Relaxed structures: GdPt2AgZn2

Biaxial strain was applied to GdPt2AgZn2 in the (001) plane. Positive strain is tensile. Indices refer to the conventional cell of the ordered crystal (Imm2). The atoms and the rest of the lattice relaxed, so that the only stress is the imposed one.

GdPt2AgZn2 (Imm2), -2.4% biaxial strain in the (001) plane, spin-polarized, relaxed in PBE (VASP):
{"group": "Imm2", "cell": {"a": 5.135, "b": 5.432, "c": 7.404}, "sites": [["Ag", "2b", 0, 0.5, 0.2409], ["Gd", "2a", 0, 0, 0.9915], ["Pt", "4d", 0, 0.2495, 0.6285], ["Zn", "4c", 0.2481, 0, 0.3803]]}

GdPt2AgZn2 (Imm2), -1.2% biaxial strain in the (001) plane, spin-polarized, relaxed in PBE (VASP):
{"group": "Imm2", "cell": {"a": 5.198, "b": 5.499, "c": 7.315}, "sites": [["Ag", "2b", 0, 0.5, 0.2406], ["Gd", "2a", 0, 0, 0.991], ["Pt", "4d", 0, 0.2499, 0.6279], ["Zn", "4c", 0.2494, 0, 0.3813]]}

GdPt2AgZn2 (Imm2), +1.2% biaxial strain in the (001) plane, spin-polarized, relaxed in PBE (VASP):
{"group": "Imm2", "cell": {"a": 5.324, "b": 5.632, "c": 7.143}, "sites": [["Ag", "2b", 0, 0.5, 0.2409], ["Gd", "2a", 0, 0, 0.9898], ["Pt", "4d", 0, 0.2511, 0.6261], ["Zn", "4c", 0.2475, 0.5, 0.8835]]}

GdPt2AgZn2 (Imm2), +2.4% biaxial strain in the (001) plane, spin-polarized, relaxed in PBE (VASP):
{"group": "Imm2", "cell": {"a": 5.387, "b": 5.699, "c": 7.062}, "sites": [["Ag", "2b", 0, 0.5, 0.2413], ["Gd", "2a", 0, 0, 0.9892], ["Pt", "4d", 0, 0.2518, 0.6251], ["Zn", "4c", 0.2458, 0.5, 0.8847]]}

GdPt2AgZn2 (Imm2), +2.4% biaxial strain in the (001) plane, other dimensions held, spin-polarized, relaxed in PBE (VASP):
{"group": "Imm2", "cell": {"a": 5.387, "b": 5.699, "c": 7.228}, "sites": [["Ag", "2b", 0, 0.5, 0.2404], ["Gd", "2a", 0, 0, 0.9879], ["Pt", "4d", 0, 0.2516, 0.6265], ["Zn", "4c", 0.2481, 0.5, 0.8843]]}
